Sc4Rh8Zn2AlGa (I4/mmm)

This crystal was modelled from Sc2Rh4ZnGa (P4/mmm) by replacing 50% of the Ga by Cd in an ordered pattern, then replacing Cd by Al.

Method
VASP relaxed the cell in r2SCAN, with PBE PAW potentials (Al, Sc_sv, Zn, Ga_d, Rh_pv), a 450 eV cutoff, Gaussian smearing of 0.1 eV. A copy was also relaxed with the machine-learned potential PET-OMat-S.

Computing times, on virtual CPUs of a shared AMD EPYC server
Method | k-points | One run
r2SCAN (VASP) | 5×5×5 | 5.3 min on 16 CPUs
OFR2 (VASP) | 5×5×5 | 3.6 min on 8 CPUs
PET-OMat-S | n/a | under 1 s on 1 CPU
One run is the wall time to compute the 16-atom cell from scratch, at fixed geometry with those k-points, plus any analysis of its bands, orbitals and charges, which differs between methods.

The density of states is a broadened average over interpolated bands, and can be 20% or more from the value at the Fermi level itself.

Structure
The crystal is tetragonal (I4/mmm). Its primitive cell in fractional coordinates:
a, b, c = 6.183, 6.183, 7.598 Å; α, β, γ = 114.01°, 114.01°, 90°
Sc 0 0 0
Sc 0.5 0.5 0
Sc 0.2518 0.7518 0.5036
Sc 0.7482 0.2482 0.4964
Zn 0.25 0.25 0.5
Zn 0.75 0.75 0.5
Al 0 0.5 0
Ga 0.5 0 0
Rh 0.3713 0.8713 0.2465
Rh 0.8752 0.3752 0.2465
Rh 0.6287 0.1287 0.7535
Rh 0.1248 0.6248 0.7535
Rh 0.8752 0.8713 0.2465
Rh 0.3713 0.3752 0.2465
Rh 0.1248 0.1287 0.7535
Rh 0.6287 0.6248 0.7535

Properties
Property | r2SCAN | PET-OMat-S
Formation energy (eV/atom) | −0.973 | −0.890
Volume per atom (Å³) | 14.85 | 15.18
Bulk modulus (GPa) | n/a | 152
Density of states within 0.4 eV of E_F (states/eV per atom) | 0.30 | n/a

It has no band gap in r2SCAN, and the states at the Fermi level are mainly Rh d and Sc d.

Stability
At 0 K, PET-OMat-S finds no imaginary vibration in a supercell of 64 atoms.